Relaxed structures: Mn4Ni5

Biaxial strain was applied to Mn4Ni5 in the (001) plane. Positive strain is tensile. The atoms and the rest of the lattice relaxed, so that the only stress is the imposed one.

Mn4Ni5 (I4/mmm), spin-polarized, not the ground state, relaxed in PBEsol:
{"group": "I4/mmm", "cell": {"a": 7.474, "c": 3.6}, "sites": [["Mn", "8i", 0, 0.3229, 0], ["Ni", "2a", 0, 0, 0], ["Ni", "8h", 0.1653, 0.1653, 0.5]]}

Mn4Ni5 (I4/mmm), -3% biaxial strain in the (001) plane, spin-polarized, not the ground state, relaxed in PBEsol:
{"group": "I4/mmm", "cell": {"a": 7.25, "c": 3.727}, "sites": [["Mn", "8i", 0, 0.3236, 0], ["Ni", "2a", 0, 0, 0], ["Ni", "8h", 0.1659, 0.1659, 0.5]]}

Mn4Ni5 (I4/mmm), -3% biaxial strain in the (001) plane, spin-polarized, not the ground state, relaxed in r2SCAN (doubtful):
{"group": "I4/mmm", "cell": {"a": 7.49, "c": 3.804}, "sites": [["Mn", "8i", 0, 0.312, 0], ["Ni", "2a", 0, 0, 0], ["Ni", "8h", 0.1648, 0.1648, 0.5]]}

Mn4Ni5 (I4/mmm), -1.5% biaxial strain in the (001) plane, spin-polarized, not the ground state, relaxed in PBEsol:
{"group": "I4/mmm", "cell": {"a": 7.362, "c": 3.664}, "sites": [["Mn", "8i", 0, 0.3232, 0], ["Ni", "2a", 0, 0, 0], ["Ni", "8h", 0.1656, 0.1656, 0.5]]}

Mn4Ni5 (I4/mmm), -1.5% biaxial strain in the (001) plane, spin-polarized, not the ground state, relaxed in r2SCAN (doubtful):
{"group": "I4/mmm", "cell": {"a": 7.606, "c": 3.75}, "sites": [["Mn", "8i", 0, 0.3106, 0], ["Ni", "2a", 0, 0, 0], ["Ni", "8h", 0.1647, 0.1647, 0.5]]}

Mn4Ni5 (I4/mmm), +1.5% biaxial strain in the (001) plane, spin-polarized, not the ground state, relaxed in PBEsol:
{"group": "I4/mmm", "cell": {"a": 7.586, "c": 3.536}, "sites": [["Mn", "8i", 0, 0.3226, 0], ["Ni", "2a", 0, 0, 0], ["Ni", "8h", 0.1651, 0.1651, 0.5]]}

Mn4Ni5 (I4/mmm), +1.5% biaxial strain in the (001) plane, spin-polarized, not the ground state, relaxed in r2SCAN (doubtful):
{"group": "I4/mmm", "cell": {"a": 7.838, "c": 3.621}, "sites": [["Mn", "8i", 0, 0.3093, 0], ["Ni", "2a", 0, 0, 0], ["Ni", "8h", 0.1646, 0.1646, 0.5]]}

Mn4Ni5 (I4/mmm), +3% biaxial strain in the (001) plane, spin-polarized, not the ground state, relaxed in PBEsol:
{"group": "I4/mmm", "cell": {"a": 7.698, "c": 3.47}, "sites": [["Mn", "8i", 0, 0.3224, 0], ["Ni", "2a", 0, 0, 0], ["Ni", "8h", 0.1649, 0.1649, 0.5]]}

Mn4Ni5 (I4/mmm), +3% biaxial strain in the (001) plane, spin-polarized, not the ground state, relaxed in r2SCAN (doubtful):
{"group": "I4/mmm", "cell": {"a": 7.954, "c": 3.551}, "sites": [["Mn", "8i", 0, 0.309, 0], ["Ni", "2a", 0, 0, 0], ["Ni", "8h", 0.1646, 0.1646, 0.5]]}

Mn4Ni5 (I4/mmm), +3% biaxial strain in the (001) plane, other dimensions held, spin-polarized, not the ground state, relaxed in PBEsol:
{"group": "I4/mmm", "cell": {"a": 7.698, "c": 3.6}, "sites": [["Mn", "8i", 0, 0.3218, 0], ["Ni", "2a", 0, 0, 0], ["Ni", "8h", 0.165, 0.165, 0.5]]}

Mn4Ni5 (I4/mmm), +3% biaxial strain in the (001) plane, other dimensions held, spin-polarized, not the ground state, relaxed in r2SCAN (doubtful):
{"group": "I4/mmm", "cell": {"a": 7.954, "c": 3.688}, "sites": [["Mn", "8i", 0, 0.3058, 0], ["Ni", "2a", 0, 0, 0], ["Ni", "8h", 0.1643, 0.1643, 0.5]]}
